Crystal record: LiBiW2O8 (I-4)

LiBiW2O8 was derived from AgBiW2O8 (I-4) by replacing Ag by Li.

How was it computed?
The geometry is from r2SCAN (our DFT code, 500 eV cutoff) under symmetry constraints. Single-point runs followed with the hybrid HSE06 (our DFT code). Values from PBEsol (our DFT code) follow a separate relaxation.

Computing times, on virtual CPUs of a shared AMD EPYC server
Method | k-points | One run
r2SCAN (our DFT code) | 6×6×6 | 59 s on 1 CPU
PBEsol (our DFT code) | 6×6×6 | 33 s on 1 CPU
SCAN (VASP) | 6×6×6 | not given
TASK (VASP) | 6×6×6 | not given
HSE06 (our DFT code) | 4×4×4 | 66 s on 2 CPUs
DD-r2SCANH+SOC (our DFT code) | 4×4×4 | 3 min on 6 CPUs
One run is the wall time to compute the 12-atom cell from scratch, at fixed geometry with those k-points, plus any analysis of its bands, orbitals and charges, which differs between methods. One run of DD-r2SCANH+SOC (our DFT code) leaves out the run for its permittivity.

A machine-learned potential finds that this structure, once disturbed, distorts and gains at least 37 meV per atom. Spin-orbit coupling is left out of the properties listed below, though the crystal holds Bi and W.

Where are the atoms?
The crystal is tetragonal (I-4). Its primitive cell in POSCAR format:
LiBiW2O8
1.0
-2.6157 2.6157 5.6191
2.6157 -2.6157 5.6191
2.6157 2.6157 -5.6191
O Li W Bi
8 1 2 1
Direct
0.2554 0.6508 0.0816
0.3492 0.4308 0.6046
0.5692 0.1738 0.9184
0.8262 0.7446 0.3954
0.6814 0.5791 0.5877
0.4209 0.0086 0.1023
0.9914 0.0936 0.4123
0.9064 0.3186 0.8977
0 0 0
0.5 0.5 0
0.75 0.25 0.5
0.25 0.75 0.5

What does the calculation predict?
Property | Method and value
Band gap (eV) | r2SCAN gives 3.37, HSE06 gives 4.14, PBEsol gives 2.91
Formation energy (eV/atom) | r2SCAN gives −2.139, PBEsol gives −2.029
Volume per atom (Å³) | r2SCAN gives 12.81, PBEsol gives 12.65
Harmonic-mean electron mass (m_e) | r2SCAN gives 1.293, PBEsol gives 1.293
Harmonic-mean hole mass (m_e) | r2SCAN gives 1.55, PBEsol gives 1.58

In r2SCAN the gap is indirect; the valence edge is mainly O p; the conduction edge is mainly W d and Bi p.

What is known of its stability?
At 0 K, r2SCAN finds it unstable, with imaginary vibration at the zone centre (down to 105i cm⁻¹).